Relaxed structures: YGaBr6

In YGaBr6, every Y atom was replaced by Al or Sc. Each began in the structure of YGaBr6, and the atoms and the lattice relaxed within its symmetry.

YGaBr6 (Fm-3m), unstable to distortion according to a learned potential, relaxed in r2SCAN (VASP):
{"group": "Fm-3m", "cell": {"a": 10.618}, "sites": [["Br", "24e", 0, 0, 0.2614], ["Ga", "4b", 0, 0, 0.5], ["Y", "4a", 0, 0, 0]]}

AlGaBr6 (Fm-3m), unstable to distortion according to a learned potential, relaxed in r2SCAN (VASP):
{"group": "Fm-3m", "cell": {"a": 10.143}, "sites": [["Al", "4a", 0, 0, 0], ["Br", "24e", 0, 0, 0.2477], ["Ga", "4b", 0, 0, 0.5]]}

AlGaBr6 (Fm-3m), unstable to distortion according to a learned potential, relaxed in PBEsol (VASP):
{"group": "Fm-3m", "cell": {"a": 10.122}, "sites": [["Al", "4a", 0, 0, 0], ["Br", "24e", 0, 0, 0.2476], ["Ga", "4b", 0, 0, 0.5]]}

AlGaBr6 (Fm-3m), unstable to distortion according to a learned potential, relaxed in LAK (VASP):
{"group": "Fm-3m", "cell": {"a": 10.188}, "sites": [["Al", "4a", 0, 0, 0], ["Br", "24e", 0, 0, 0.2472], ["Ga", "4b", 0, 0, 0.5]]}

ScGaBr6 (Fm-3m), unstable to distortion according to a learned potential, relaxed in PBEsol (VASP):
{"group": "Fm-3m", "cell": {"a": 10.286}, "sites": [["Br", "24e", 0, 0, 0.2546], ["Ga", "4b", 0, 0, 0.5], ["Sc", "4a", 0, 0, 0]]}

ScGaBr6 (Fm-3m), unstable to distortion according to a learned potential, relaxed in LAK (VASP):
{"group": "Fm-3m", "cell": {"a": 10.416}, "sites": [["Br", "24e", 0, 0, 0.2553], ["Ga", "4b", 0, 0, 0.5], ["Sc", "4a", 0, 0, 0]]}

ScGaBr6 (Fm-3m), held on the lattice of YGaBr6, relaxed in r2SCAN (VASP):
{"group": "Fm-3m", "cell": {"a": 10.618}, "sites": [["Br", "24e", 0, 0, 0.2554], ["Ga", "4b", 0, 0, 0.5], ["Sc", "4a", 0, 0, 0]]}

ScGaBr6 (Fm-3m), held on the lattice of YGaBr6, relaxed in PBEsol (VASP):
{"group": "Fm-3m", "cell": {"a": 10.542}, "sites": [["Br", "24e", 0, 0, 0.2545], ["Ga", "4b", 0, 0, 0.5], ["Sc", "4a", 0, 0, 0]]}

ScGaBr6 (Fm-3m), held on the lattice of YGaBr6, relaxed in LAK (VASP):
{"group": "Fm-3m", "cell": {"a": 10.679}, "sites": [["Br", "24e", 0, 0, 0.2551], ["Ga", "4b", 0, 0, 0.5], ["Sc", "4a", 0, 0, 0]]}
